NiBiNO (P4/nmm)

The starting structure is a calculated one from the Open Quantum Materials Database.

VASP relaxed the cell in r2SCAN, with PBE PAW potentials (N, O, Ni, Bi_d), a 520 eV cutoff, Gaussian smearing of 0.1 eV. That geometry also served for the hybrid HSE06 (VASP). A copy was also relaxed with PBEsol (GPAW) and the machine-learned potential PET-OMat-S.

Computing times, on virtual CPUs of a shared AMD EPYC server
Method | k-points | One run
r2SCAN (VASP) | 9×9×5 | not given
r2SCAN (GPAW) | 9×9×5 | 4.6 min on 8 CPUs
PBEsol (GPAW) | 9×9×5 | 3 min on 4 CPUs
r2SCAN+rVV10 (VASP) | 9×9×5 | not given
HSE06 (VASP) | 8×8×4 | not given
HSEsol (VASP) | 8×8×4 | not given
PET-OMat-S | n/a | under 1 s on 1 CPU
PBEsol+DMFT (w2dynamics) | 12×12×6 | not given
One run is the wall time to compute the 8-atom cell from scratch, at fixed geometry with those k-points, plus any analysis of its bands, orbitals and charges, which differs between methods. HSE06 (VASP) takes its exact exchange from every second k-point along each axis. HSEsol (VASP) takes its exact exchange from every second k-point along each axis. DMFT's k-points and times are for primitive cells, which can have fewer atoms, and one run covers its bands and all the iterations of its loop.

A machine-learned potential finds that this structure, once disturbed, distorts and gains at least 38 meV per atom. The properties listed below are for a state with no moment on Ni. HSE06 tends to make a metal's bands too wide and its moments too large, so a GGA is often nearer to measurement. The density of states is a broadened average over interpolated bands, and can be 20% or more from the value at the Fermi level itself. The k-mesh alone can make changes of about 3% in the density of states, so its trend here is hardly resolved.

The crystal is tetragonal (P4/nmm). Its primitive cell in POSCAR format:
NiBiNO
1.0
3.767 0 0
0 3.767 0
0 0 7.5877
N O Ni Bi
2 2 2 2
Direct
0.5 0 0.9292
0 0.5 0.0708
0 0 0.5
0.5 0.5 0.5
0 0 0
0.5 0.5 0
0.5 0 0.3259
0 0.5 0.6741

Method | Formation energy (eV/atom) | Volume per atom (Å³) | Density of states at E_F (states/eV per atom)
r2SCAN | −0.204 | 13.46 | 0.21
HSE06 | n/a | n/a | 0.11
PBEsol | −0.194 | 13.13 | 0.25
PET-OMat-S | n/a | 14.69 | n/a

It has no band gap in r2SCAN. It has none in HSE06 or HSEsol either. In GPAW, r2SCAN gives a formation energy of −0.146 eV/atom. Dynamical mean-field theory (PBEsol+DMFT in w2dynamics; U = 8.9 eV and J = 0.93 eV on Ni d; a static U of 6 eV on N p and 8 eV on O p) describes the paramagnet at 600 K. Such results depend on U and J, and some true Mott insulators stay metals. The paramagnet is a Fermi liquid. It has a mass enhancement of 1.1 and no large unscreened d moment.

At 0 K, PET-OMat-S finds almost no stiffness against one strain.